Relaxed structures: Ba2LaTaO6

In Ba2LaTaO6, one Ta atom in 4 was replaced by Ca, Sb or Au. All runs used one cell of 40 atoms, in which the atoms and the lattice relaxed.

Ca substituting for Ta in Ba2LaTaO6 (R-3), 1 in 4, spin-polarized, relaxed in HSE06:
{"group": "R-3", "cell": {"a": 12.352, "c": 14.907}, "sites": [["Ba", "6c", 0, 0, 0.2512], ["Ba", "18f", 0.0103, 0.5063, 0.7477], ["Ca", "3b", 0, 0, 0.5], ["La", "3a", 0, 0, 0], ["La", "9e", 0, 0.5, 0], ["O", "18f", 0.0088, 0.7228, 0.7663], ["O", "18f", 0.0255, 0.2301, 0.7493], ["O", "18f", 0.0422, 0.1686, 0.4137], ["O", "18f", 0.0723, 0.8889, 0.9124], ["Ta", "9d", 0, 0.5, 0.5]]}

Ca substituting for Ta in Ba2LaTaO6 (R-3), 1 in 4, spin-polarized, relaxed in PBEsol:
{"group": "R-3", "cell": {"a": 12.313, "c": 14.751}, "sites": [["Ba", "6c", 0, 0, 0.2545], ["Ba", "18f", 0.0082, 0.5043, 0.7473], ["Ca", "3b", 0, 0, 0.5], ["La", "3a", 0, 0, 0], ["La", "9e", 0, 0.5, 0], ["O", "18f", 0.01, 0.7213, 0.7642], ["O", "18f", 0.0245, 0.2281, 0.7495], ["O", "18f", 0.0395, 0.1664, 0.4129], ["O", "18f", 0.0684, 0.8845, 0.913], ["Ta", "9d", 0, 0.5, 0.5]]}

Ca substituting for Ta in Ba2LaTaO6 (R-3), 1 in 4, spin-polarized, relaxed in r2SCAN:
{"group": "R-3", "cell": {"a": 12.383, "c": 14.901}, "sites": [["Ba", "6c", 0, 0, 0.2518], ["Ba", "18f", 0.0095, 0.5058, 0.748], ["Ca", "3b", 0, 0, 0.5], ["La", "3a", 0, 0, 0], ["La", "9e", 0, 0.5, 0], ["O", "18f", 0.0095, 0.7237, 0.7655], ["O", "18f", 0.0251, 0.2307, 0.7495], ["O", "18f", 0.0422, 0.1677, 0.4143], ["O", "18f", 0.0721, 0.8887, 0.9122], ["Ta", "9d", 0, 0.5, 0.5]]}

Ca substituting for Ta in Ba2LaTaO6 (R-3), 1 in 4, spin-polarized, relaxed in PBE0:
{"group": "R-3", "cell": {"a": 12.353, "c": 14.902}, "sites": [["Ba", "6c", 0, 0, 0.251], ["Ba", "18f", 0.0106, 0.5065, 0.7477], ["Ca", "3b", 0, 0, 0.5], ["La", "3a", 0, 0, 0], ["La", "9e", 0, 0.5, 0], ["O", "18f", 0.0087, 0.7229, 0.7664], ["O", "18f", 0.0255, 0.2303, 0.7492], ["O", "18f", 0.0423, 0.1687, 0.4137], ["O", "18f", 0.0725, 0.8892, 0.9124], ["Ta", "9d", 0, 0.5, 0.5]]}

Sb substituting for Ta in Ba2LaTaO6 (R-3), 1 in 4, relaxed in HSE06:
{"group": "R-3", "cell": {"a": 12.27, "c": 14.805}, "sites": [["Ba", "6c", 0, 0, 0.2509], ["Ba", "18f", 0.0019, 0.4999, 0.253], ["La", "3a", 0, 0, 0], ["La", "9e", 0, 0.5, 0], ["O", "18f", 0.0139, 0.2278, 0.7587], ["O", "18f", 0.0207, 0.7314, 0.7518], ["O", "18f", 0.052, 0.1512, 0.4226], ["O", "18f", 0.0581, 0.8751, 0.9102], ["Sb", "3b", 0, 0, 0.5], ["Ta", "9d", 0, 0.5, 0.5]]}

Sb substituting for Ta in Ba2LaTaO6 (R-3), 1 in 4, relaxed in PBEsol:
{"group": "R-3", "cell": {"a": 12.237, "c": 14.681}, "sites": [["Ba", "6c", 0, 0, 0.2509], ["Ba", "18f", 0.0016, 0.4995, 0.2536], ["La", "3a", 0, 0, 0], ["La", "9e", 0, 0.5, 0], ["O", "18f", 0.014, 0.2256, 0.7581], ["O", "18f", 0.0208, 0.7293, 0.7511], ["O", "18f", 0.05, 0.1521, 0.4216], ["O", "18f", 0.0561, 0.8731, 0.911], ["Sb", "3b", 0, 0, 0.5], ["Ta", "9d", 0, 0.5, 0.5]]}

Sb substituting for Ta in Ba2LaTaO6 (R-3), 1 in 4, relaxed in r2SCAN:
{"group": "R-3", "cell": {"a": 12.3, "c": 14.824}, "sites": [["Ba", "6c", 0, 0, 0.2505], ["Ba", "18f", 0.0018, 0.4998, 0.2527], ["La", "3a", 0, 0, 0], ["La", "9e", 0, 0.5, 0], ["O", "18f", 0.0137, 0.2282, 0.7589], ["O", "18f", 0.0208, 0.732, 0.7518], ["O", "18f", 0.0527, 0.1514, 0.4226], ["O", "18f", 0.0585, 0.8754, 0.9103], ["Sb", "3b", 0, 0, 0.5], ["Ta", "9d", 0, 0.5, 0.5]]}

Sb substituting for Ta in Ba2LaTaO6 (R-3), 1 in 4, relaxed in PBE0:
{"group": "R-3", "cell": {"a": 12.27, "c": 14.803}, "sites": [["Ba", "6c", 0, 0, 0.2508], ["Ba", "18f", 0.0019, 0.4999, 0.253], ["La", "3a", 0, 0, 0], ["La", "9e", 0, 0.5, 0], ["O", "18f", 0.0139, 0.2278, 0.7587], ["O", "18f", 0.0207, 0.7314, 0.7518], ["O", "18f", 0.052, 0.1512, 0.4226], ["O", "18f", 0.0581, 0.8751, 0.9102], ["Sb", "3b", 0, 0, 0.5], ["Ta", "9d", 0, 0.5, 0.5]]}

Au substituting for Ta in Ba2LaTaO6 (R-3), 1 in 4, relaxed in HSE06:
{"group": "R-3", "cell": {"a": 12.232, "c": 14.806}, "sites": [["Au", "3b", 0, 0, 0.5], ["Ba", "6c", 0, 0, 0.2501], ["Ba", "18f", 0.0054, 0.5005, 0.2523], ["La", "3a", 0, 0, 0], ["La", "9e", 0, 0.5, 0], ["O", "18f", 0.0099, 0.2274, 0.7624], ["O", "18f", 0.0244, 0.7353, 0.7477], ["O", "18f", 0.0544, 0.8721, 0.9091], ["O", "18f", 0.0623, 0.1533, 0.4229], ["Ta", "9d", 0, 0.5, 0.5]]}

Au substituting for Ta in Ba2LaTaO6 (R-3), 1 in 4, relaxed in PBEsol:
{"group": "R-3", "cell": {"a": 12.188, "c": 14.692}, "sites": [["Au", "3b", 0, 0, 0.5], ["Ba", "6c", 0, 0, 0.2496], ["Ba", "18f", 0.0057, 0.5001, 0.2528], ["La", "3a", 0, 0, 0], ["La", "9e", 0, 0.5, 0], ["O", "18f", 0.0091, 0.225, 0.7627], ["O", "18f", 0.0254, 0.7341, 0.7461], ["O", "18f", 0.0516, 0.8695, 0.9095], ["O", "18f", 0.0625, 0.1544, 0.4222], ["Ta", "9d", 0, 0.5, 0.5]]}

Au substituting for Ta in Ba2LaTaO6 (R-3), 1 in 4, relaxed in r2SCAN:
{"group": "R-3", "cell": {"a": 12.267, "c": 14.829}, "sites": [["Au", "3b", 0, 0, 0.5], ["Ba", "6c", 0, 0, 0.25], ["Ba", "18f", 0.0052, 0.5004, 0.2521], ["La", "3a", 0, 0, 0], ["La", "9e", 0, 0.5, 0], ["O", "18f", 0.0098, 0.2278, 0.7625], ["O", "18f", 0.0244, 0.7359, 0.7478], ["O", "18f", 0.0549, 0.8724, 0.9093], ["O", "18f", 0.0631, 0.1539, 0.4226], ["Ta", "9d", 0, 0.5, 0.5]]}

Au substituting for Ta in Ba2LaTaO6 (R-3), 1 in 4, relaxed in PBE0:
{"group": "R-3", "cell": {"a": 12.232, "c": 14.805}, "sites": [["Au", "3b", 0, 0, 0.5], ["Ba", "6c", 0, 0, 0.25], ["Ba", "18f", 0.0055, 0.5005, 0.2523], ["La", "3a", 0, 0, 0], ["La", "9e", 0, 0.5, 0], ["O", "18f", 0.0098, 0.2275, 0.7625], ["O", "18f", 0.0246, 0.7355, 0.7476], ["O", "18f", 0.0543, 0.872, 0.9091], ["O", "18f", 0.0628, 0.1533, 0.423], ["Ta", "9d", 0, 0.5, 0.5]]}
